Crystal record: MnIr2NiAl4 (Cmmm)

MnIr2NiAl4 was built from MnCo2NiAl4 (Pmmm; itself made from CoNiAl2 by substitution) by rearranging the Co and Ni atoms into a pattern of space group Cmmm, then replacing Co by Ir.

How was it computed?
Structure relaxed by PBEsol in the program GPAW. Relaxed separately: the machine-learned potential SevenNet-l3i5.

Computing times, on virtual CPUs of a shared server
Method | k-points | One run
PBEsol (GPAW) | 6×5×6 | 23 min on 8 CPUs
SevenNet-l3i5 | n/a | 1.1 s on 1 CPU
One run is the wall time to compute the 16-atom cell from scratch, at fixed geometry with those k-points, plus any analysis of its bands, orbitals and charges, which differs between methods.

The density of states is a broadened average over interpolated bands, and can be 20% or more from the value at the Fermi level itself. The formation energy's elemental references include antiferromagnetic fcc Mn. The spins were started parallel, and another order may lie lower.

Where are the atoms?
The crystal is orthorhombic (Cmmm). Its primitive cell in extended XYZ format, in Å:
16
Lattice="5.8602 0 0 0 -5.9157 0 -2.9301 0 -5.8861" pbc="T T T"
Al 2.964 -1.502 -1.504
Al -0.034 -1.502 -1.504
Al 2.964 -4.376 -1.504
Al -0.034 -4.376 -1.504
Al 2.896 -1.502 -4.42
Al 0.034 -1.502 -4.42
Al 2.896 -4.376 -4.42
Al 0.034 -4.376 -4.42
Mn -1.465 -2.939 -2.96
Mn 1.465 -2.939 -2.963
Ir 1.465 -5.897 -0.019
Ir -1.465 -5.897 -2.961
Ir 1.465 -5.897 -2.962
Ir 1.465 -2.939 -0.019
Ni 4.395 -5.897 -0.019
Ni 4.395 -2.939 -0.019

What is known of its stability?
At 0 K, SevenNet-l3i5 finds no imaginary vibration at the zone centre.

What does the calculation predict?
Property | Method and value
Formation energy (eV/atom) | PBEsol gives −0.669, SevenNet-l3i5 gives −0.718
Spin moment per atom (μB) | PBEsol gives 0.13
Volume per atom (Å³) | PBEsol gives 12.75, SevenNet-l3i5 gives 13.36
Bulk modulus (GPa) | SevenNet-l3i5 gives 167
Density of states within 0.4 eV of E_F (states/eV per atom) | PBEsol gives 0.44

It has no band gap in PBEsol, and the states at the Fermi level are mainly Mn d and Ir d.